Monoclinic Ta2Ni7 from first principles

The starting structure is a calculated one, made by putting other elements into a structure from the Materials Project or the Crystallography Open Database and relaxing it with the learned potential PET-OMat.

How was it computed?
Structure relaxed by r2SCAN in the program VASP. Relaxed separately: PBEsol (VASP) and the machine-learned potential SevenNet-l3i5.

Computing times, on virtual CPUs of a shared Intel Xeon server
Method | k-points | One run
r2SCAN (VASP) | 8×8×5 | 3.6 min on 6 CPUs
PBEsol (VASP) | 8×8×5 | 2.3 min on 2 CPUs
LAK (VASP) | 8×8×5 | 5.7 min on 6 CPUs
MGGAC (VASP) | 8×8×5 | 5.2 min on 4 CPUs
SevenNet-l3i5 | n/a | under 1 s on 1 CPU
One run is the wall time to compute the 9-atom cell from scratch, at fixed geometry with those k-points, plus any analysis of its bands, orbitals and charges, which differs between methods.

The properties listed below are for a state with no moment on Ni. Optical values are for the mean permittivity over polarisations, from direct transitions, broadened by 0.1 eV or more, and lack excitons, local fields and phonons. They have a k-mesh of their own (12×12×8), which can leave them a few per cent off. Free electrons have Gaussian fillings of 0.2 eV here, and an assumed damping of 0.1 eV. In tests on known metals, the reflectance of orange or red light was typically 5 points off, but up to 30 in coloured ones such as copper and gold. In tests on known crystals, the index and extinction at 193 nm were typically 0.1 off, and at times 0.6. The density of states is a broadened average over interpolated bands, and can be 20% or more from the value at the Fermi level itself.

Where are the atoms?
The crystal is monoclinic (C2/m). Its primitive cell in fractional coordinates:
a, b, c = 4.597, 4.597, 6.154 Å; α, β, γ = 98.41°, 98.41°, 120.98°
Ni 0 0 0
Ni 0 0.5 0
Ni 0.5 0 0
Ni 0.9828 0.3022 0.349
Ni 0.0172 0.6978 0.651
Ni 0.6978 0.0172 0.651
Ni 0.3022 0.9828 0.349
Ta 0.3879 0.3879 0.735
Ta 0.6121 0.6121 0.265

What does the calculation predict?
Property | r2SCAN | PBEsol | SevenNet-l3i5
Formation energy (eV/atom) | −0.281 | −0.328 | −0.303
Volume per atom (Å³) | 11.83 | 11.70 | 12.03
Reflectance at 589 nm (%) | 59.8 | 59.7 | n/a
Refractive index at 589 nm | 3.25 | 3.39 | n/a
Extinction coefficient at 193 nm | 2.29 | 2.25 | n/a
Bulk modulus (GPa) | n/a | n/a | 222
Density of states at E_F (states/eV per atom) | 0.67 | 0.70 | n/a

It has no band gap in r2SCAN, and the states at the Fermi level are mainly Ni d. The force field EAM disagrees on the bulk modulus, giving 166 GPa.

What is known of its stability?
At 0 K, SevenNet-l3i5 finds it unstable, with imaginary vibration at the zone centre (down to 56i cm⁻¹).